Pb4CdTe5 (I4/m)

The starting structure is that of PbTe (Fm-3m), with 1/5 of the Pb replaced by Cd in one ordered arrangement.

Method
Our DFT code relaxed the cell in r2SCAN, with our DFT code's soft PAW datasets, plane waves to 500 eV, Gaussian smearing of 0.02 eV. That geometry also served for the hybrid HSE06 (VASP). A copy was also relaxed with PBEsol (our DFT code) and the machine-learned potential PET-OMAD-S.

Computing times, on virtual CPUs of a shared Intel Xeon (Granite Rapids) server
Method | k-points | One run
r2SCAN (our DFT code) | 5×5×5 | 2.1 min on 2 CPUs
r2SCAN (VASP) | 5×5×5 | not given
PBEsol (our DFT code) | 5×5×5 | 45 s on 4 CPUs
HSE06 (VASP) | 3×3×3 | not given
PET-OMAD-S | n/a | under 1 s on 1 CPU
One run is the wall time to compute the 10-atom cell from scratch, at fixed geometry with those k-points, plus any analysis of its bands, orbitals and charges, which differs between methods.

Spin-orbit coupling is left out of the properties listed below, though the crystal holds Pb and Te.

Structure
data_Pb4CdTe5
_symmetry_space_group_name_H-M 'I4/m'
_symmetry_Int_Tables_number 87
_cell_length_a 10.171
_cell_length_b 10.171
_cell_length_c 6.485
_cell_angle_alpha 90
_cell_angle_beta 90
_cell_angle_gamma 90
loop_
_atom_site_label
_atom_site_fract_x
_atom_site_fract_y
_atom_site_fract_z
Cd1 0 0 0.5
Te1 0.404 0.2146 0
Te2 0 0 0
Pb1 0.0976 0.2987 0

Cd has 6 Te at 3.06 to 3.24 Å.

Stability
At 0 K, PET-OMAD-S finds it unstable, with imaginary vibration at the zone centre (down to 33i cm⁻¹).

Properties
Method | Band gap (eV) | Formation energy (eV/atom) | Volume per atom (Å³) | Bulk modulus (GPa)
r2SCAN | 0.28 | −0.479 | 33.54 | n/a
HSE06 | 0.52 | n/a | n/a | n/a
PBEsol | 0.00 | −0.341 | 32.14 | n/a
PET-OMAD-S | n/a | −0.344 | 32.09 | 42